Tetragonal Mg2SnPbO4 from first principles

Mg2SnPbO4 was built from SnO (P4/nmm) by replacing 25% of the Sn by Pb in an ordered pattern, then replacing 66.7% of the Sn by Mg in an ordered pattern.

Method
PBE+D3(BJ): plane-wave DFT (VASP), gave the structure
HSE06@PBE: hybrid DFT (GPAW), at the PBE+D3(BJ) geometry
r2SCAN+D3(BJ): meta-GGA DFT (GPAW), at the PBE+D3(BJ) geometry

Computing times, on virtual CPUs of a shared server
Method | k-points | One run
PBE+D3(BJ) (VASP) | 5×5×5 | not given
r2SCAN+D3(BJ) (GPAW) | 5×5×5 | 7.2 min on 2 CPUs
HSE06@PBE (GPAW) | 3×3×3 | 4.2 min on 2 CPUs
One run is the wall time to compute the 8-atom cell from scratch, at fixed geometry with those k-points, plus any analysis of its bands, orbitals and charges, which differs between methods.

A machine-learned potential finds that this structure, once disturbed, distorts and gains at least 48 meV per atom. Spin-orbit coupling is left out of the properties listed below, though the crystal holds Pb. In PBE+D3(BJ), the valence edge lies off the points of symmetry and was only roughly located, which at times puts the hole mass 10% or more off.

Properties
Band gap (eV): PBE+D3(BJ) gives 1.37, HSE06@PBE gives 1.98, r2SCAN+D3(BJ) gives 1.58
Formation energy (eV/atom): PBE+D3(BJ) gives −1.753
Volume per atom (Å³): PBE+D3(BJ) gives 17.22
Harmonic-mean electron mass (m_e): PBE+D3(BJ) gives 0.531
Harmonic-mean hole mass (m_e): PBE+D3(BJ) gives 0.82
Mean electronic permittivity: PBE+D3(BJ) gives 5.17

In PBE+D3(BJ) the gap is indirect; the valence edge is mainly O p and Sn s.

Stability
At 0 K, PBE+D3(BJ) finds it unstable against strain, though PBE+D3(BJ) in the program GPAW finds no imaginary vibration at the zone centre.

Structure
The crystal is tetragonal, I4mm (No. 107), with a = 5.561 Å, c = 8.909 Å. Its sites are O 8c (0.255, 0.255, 0.229); Pb 2a (0, 0, 0.368); Sn 2a (0, 0, 0.850); Mg 4b (0, 1/2, 0.183). Mg has 4 O at 2.01 Å; Sn has 4 O at 2.21 Å; Pb has 4 O at 2.36 Å.